Crystal record: CoAl5 (P4/mmm)

CoAl5 was built from NiAl5 (P4/mmm; itself made from Al by substitution) by replacing Ni by Co.

We optimised the atoms and lattice with plane-wave PBE in VASP, keeping the symmetry. For comparison we relaxed it with the machine-learned potential MACE-MPA-0.

Computing times, on virtual CPUs of a shared server
Method | k-points | One run
PBE (VASP) | 12×12×3 | 80 s on 1 CPU
r2SCAN (VASP) | 12×12×3 | 6.8 min on 1 CPU
MACE-MPA-0 | n/a | under 1 s on 1 CPU
One run is the wall time to compute the 6-atom cell from scratch, at fixed geometry with those k-points, plus any analysis of its bands, orbitals and charges, which differs between methods.

PBE: This metal's shear constants change too much with the k-mesh or smearing to give. The properties listed below are for a state with no moment on Co. The plasma energy is the unscreened one, from the bands' slopes on the Fermi surface, which was sampled on a fine grid of its own, and not on the k-mesh. It is not the plasmon's energy, which is shifted by transitions between bands. Among metals that have been measured, Drude fits to optical data mostly come within 10% of such values for simple and noble metals. They are up to about 40% lower for transition metals and their compounds, and lower still for strongly correlated ones. The mean over directions is a root mean square. The product ρλ of resistivity and mean free path follows from the Fermi surface alone, which was sampled on a fine grid of its own, and not on the k-mesh. It assumes one mean free path λ for all electrons, and gives neither ρ nor λ by itself. The smaller it is, the less resistivity a thin film's or wire's surfaces add. As a guide to real films it is rough: among metals that have been measured, fits to resistivity against thickness match it for some, and are larger for most, at times tenfold. The mean over directions is a harmonic one.

Property | PBE | MACE-MPA-0
Formation energy (eV/atom) | −0.196 | −0.195
Volume per atom (Å³) | 14.84 | 14.74
Drude plasma energy (mean over directions), in eV | 6.56 | n/a
Resistivity times mean free path, ρλ (mean over directions), in 10⁻¹⁶ Ω m² | 9.34 | n/a

It has no band gap in PBE, and the states at the Fermi level are mainly Co d and Al p.

At 0 K, PBE finds no imaginary vibration at the zone centre.

data_CoAl5
_symmetry_space_group_name_H-M 'P4/mmm'
_symmetry_Int_Tables_number 123
_cell_length_a 2.802
_cell_length_b 2.802
_cell_length_c 11.339
_cell_angle_alpha 90
_cell_angle_beta 90
_cell_angle_gamma 90
loop_
_atom_site_label
_atom_site_fract_x
_atom_site_fract_y
_atom_site_fract_z
Al1 0 0 0.131
Al2 0.5 0.5 0.3174
Al3 0 0 0.5
Co1 0.5 0.5 0